Crystal record: TiAuNiGa (F-43m)

This crystal was derived from TiPdNiGa (F-43m) by replacing Pd by Au.

Structure relaxed by r2SCAN in the program VASP. Also run on that structure: the hybrid HSE06 (VASP). Relaxed separately: PBEsol (VASP) and the machine-learned potential PET-OMat-S.

Computing times, on virtual CPUs of a shared Intel Xeon server
Method | k-points | One run
r2SCAN (VASP) | 11×11×11 | not given
r2SCAN (GPAW) | 11×11×11 | 2.1 min on 2 CPUs
PBEsol (VASP) | 11×11×11 | not given
LAK (VASP) | 11×11×11 | not given
HSE06 (VASP) | 10×10×10 | not given
PET-OMat-S | n/a | under 1 s on 1 CPU
One run is the wall time to compute the 4-atom cell from scratch, at fixed geometry with those k-points, plus any analysis of its bands, orbitals and charges, which differs between methods. HSE06 (VASP) takes its exact exchange from every second k-point along each axis.

A machine-learned potential finds that this structure, once disturbed, distorts and gains at least 22 meV per atom. The properties listed below are for a state with no moment on Ni. The Fermi velocity is from interpolated bands, which at times puts it 10 to 20% too low. HSE06 tends to make a metal's bands too wide and its moments too large, so a GGA is often nearer to measurement. The density of states is a broadened average over interpolated bands, and can be 20% or more from the value at the Fermi level itself.

Formation energy (eV/atom): r2SCAN gives −0.372, PBEsol gives −0.396, PET-OMat-S gives −0.363
Volume per atom (Å³): r2SCAN gives 14.60, PBEsol gives 14.36, PET-OMat-S gives 14.95
Density of states at E_F (states/eV per atom): r2SCAN gives 0.57, HSE06 gives 0.37, PBEsol gives 0.61
Highest phonon at Γ (cm⁻¹): PBEsol gives 209, PET-OMat-S gives 195
Mean Fermi velocity (10⁵ m/s): r2SCAN gives 4.2, HSE06 gives 5.9, PBEsol gives 3.9

It has no band gap in r2SCAN, and the states at the Fermi level are mainly Ti d and Ni d. It has none in HSE06 either.

At 0 K, r2SCAN finds almost no stiffness against one strain.

The crystal is cubic, F-43m (No. 216), with a = 6.158 Å. Its sites are Ti 4a (0, 0, 0); Ni 4c (1/4, 1/4, 1/4); Ga 4b (0, 0, 1/2); Au 4d (1/4, 1/4, 3/4).